Relaxed structures: AgCNS

Biaxial strain was applied to AgCNS in the (100) plane. Positive strain is tensile. The atoms and the rest of the lattice relaxed, so that the only stress is the imposed one.

AgCNS (C2/c), -0.5% biaxial strain in the (100) plane, relaxed in r2SCAN (VASP):
{"group": "C2/c", "cell": {"a": 8.729, "b": 8.053, "c": 8.11, "beta": 94.06}, "sites": [["Ag", "8f", 0.0956, 0.1428, 0.0993], ["C", "8f", 0.1421, 0.3931, 0.6121], ["N", "8f", 0.0569, 0.2966, 0.5484], ["S", "8f", 0.2408, 0.0309, 0.7997]]}

AgCNS (C2/c), -0.5% biaxial strain in the (100) plane, relaxed in PBEsol (VASP):
{"group": "C2/c", "cell": {"a": 9.06, "b": 7.87, "c": 7.795, "beta": 96.6}, "sites": [["Ag", "8f", 0.0926, 0.1401, 0.1002], ["C", "8f", 0.1492, 0.4001, 0.6006], ["N", "8f", 0.0621, 0.301, 0.5377], ["S", "8f", 0.2313, 0.0408, 0.8116]]}

AgCNS (C2/c), -1% biaxial strain in the (100) plane, relaxed in r2SCAN (VASP):
{"group": "C2/c", "cell": {"a": 8.809, "b": 8.013, "c": 8.062, "beta": 94.18}, "sites": [["Ag", "8f", 0.0956, 0.1429, 0.0998], ["C", "8f", 0.1427, 0.3937, 0.611], ["N", "8f", 0.0576, 0.2967, 0.5478], ["S", "8f", 0.2403, 0.032, 0.8013]]}

AgCNS (C2/c), -1% biaxial strain in the (100) plane, relaxed in PBEsol (VASP) (doubtful: it relaxed to a cell whose proportions differ from the given one's by over 8%):
{"group": "C2/c", "cell": {"a": 9.175, "b": 7.831, "c": 7.751, "beta": 97.33}, "sites": [["Ag", "8f", 0.0922, 0.1398, 0.1014], ["C", "8f", 0.1511, 0.4019, 0.5966], ["N", "8f", 0.0642, 0.302, 0.5343], ["S", "8f", 0.2297, 0.0434, 0.8156]]}

AgCNS (C2/c), -1.5% biaxial strain in the (100) plane, relaxed in r2SCAN (VASP):
{"group": "C2/c", "cell": {"a": 8.887, "b": 7.972, "c": 8.02, "beta": 94.36}, "sites": [["Ag", "8f", 0.0955, 0.1428, 0.1002], ["C", "8f", 0.1433, 0.3944, 0.6097], ["N", "8f", 0.0584, 0.2969, 0.547], ["S", "8f", 0.2398, 0.0332, 0.8029]]}

AgCNS (C2/c), -1.5% biaxial strain in the (100) plane, relaxed in PBEsol (VASP) (doubtful: it relaxed to a cell whose proportions differ from the given one's by over 8%):
{"group": "C2/c", "cell": {"a": 9.27, "b": 7.791, "c": 7.713, "beta": 97.83}, "sites": [["Ag", "8f", 0.0922, 0.1398, 0.1022], ["C", "8f", 0.1521, 0.4031, 0.5936], ["N", "8f", 0.0655, 0.3024, 0.5317], ["S", "8f", 0.229, 0.0453, 0.8184]]}

AgCNS (C2/c), -1.5% biaxial strain in the (100) plane, other dimensions held, relaxed in r2SCAN (VASP):
{"group": "C2/c", "cell": {"a": 8.664, "b": 7.972, "c": 8.029, "beta": 93.9}, "sites": [["Ag", "8f", 0.096, 0.1409, 0.0987], ["C", "8f", 0.1421, 0.3966, 0.612], ["N", "8f", 0.0579, 0.2975, 0.5482], ["S", "8f", 0.2412, 0.0368, 0.7994]]}

AgCNS (C2/c), -1.5% biaxial strain in the (100) plane, other dimensions held, relaxed in PBEsol (VASP):
{"group": "C2/c", "cell": {"a": 8.954, "b": 7.791, "c": 7.717, "beta": 95.95}, "sites": [["Ag", "8f", 0.0937, 0.1398, 0.0995], ["C", "8f", 0.1487, 0.4031, 0.602], ["N", "8f", 0.0628, 0.3015, 0.5383], ["S", "8f", 0.2325, 0.046, 0.809]]}
